Relaxed structures: Ga2Te3

Films of Ga2Te3 with (11-20) faces were cut to different thicknesses. Each has the bulk's composition, and bare surfaces. The in-plane lattice was held at the bulk's, and all atoms relaxed.

Ga2Te3 (R-3m), relaxed in PBEsol (GPAW):
{"group": "R-3m", "cell": {"a": 4.055, "c": 26.909}, "sites": [["Ga", "6c", 0, 0, 0.3996], ["Te", "3a", 0, 0, 0], ["Te", "6c", 0, 0, 0.2142]]}

The (11-20) surface of Ga2Te3 (R-3m), 4.1 Å film, relaxed in PBEsol (GPAW):
10
Lattice="9.2703 0.0032 0 -1.7761 6.7953 0 0 0 15.0356" pbc="T T F"
Te 2.546 0.641 5.977
Te -0.888 3.398 5.967
Te 4.949 6.157 5.977
Ga 7.326 1.327 7.525
Ga 1.056 2.074 7.51
Ga 6.438 4.725 7.51
Ga 0.168 5.471 7.525
Te 0 0 9.069
Te 5.837 2.759 9.059
Te 1.657 4.039 9.059

The (11-20) surface of Ga2Te3 (R-3m), 6.1 Å film, relaxed in PBEsol (GPAW):
15
Lattice="9.2703 0.0032 0 -1.7761 6.7953 0 0 0 17.0712" pbc="T T F"
Te 2.686 1.701 6.357
Te 4.808 5.097 6.357
Te -0.888 3.398 6.537
Ga 7.171 0.819 6.872
Ga 0.323 5.98 6.872
Te 0 0 8.536
Te 5.185 1.661 8.536
Ga 1.127 2.608 8.536
Ga 6.367 4.191 8.536
Te 2.309 5.137 8.536
Ga 7.171 0.819 10.199
Ga 0.323 5.98 10.199
Te -0.888 3.398 10.534
Te 2.686 1.701 10.714
Te 4.808 5.097 10.714

The (11-20) surface of Ga2Te3 (R-3m), 8.1 Å film, relaxed in PBEsol (GPAW):
20
Lattice="9.2703 0.0032 0 -1.7761 6.7953 0 0 0 19.1067" pbc="T T F"
Te 2.569 0.64 4.912
Te -0.888 3.398 4.929
Te 4.925 6.159 4.912
Ga 1.072 2.061 6.449
Ga 6.422 4.737 6.449
Ga 7.318 1.319 6.469
Ga 0.176 5.48 6.469
Te 0 0 8.011
Te 5.764 2.747 7.959
Te 1.731 4.052 7.959
Te 2.619 0.654 11.148
Te -0.888 3.398 11.095
Te 4.876 6.144 11.148
Ga 1.065 2.082 12.638
Ga 6.43 4.716 12.638
Ga 7.31 1.34 12.658
Ga 0.184 5.459 12.658
Te 0 0 14.178
Te 5.813 2.761 14.195
Te 1.681 4.037 14.195
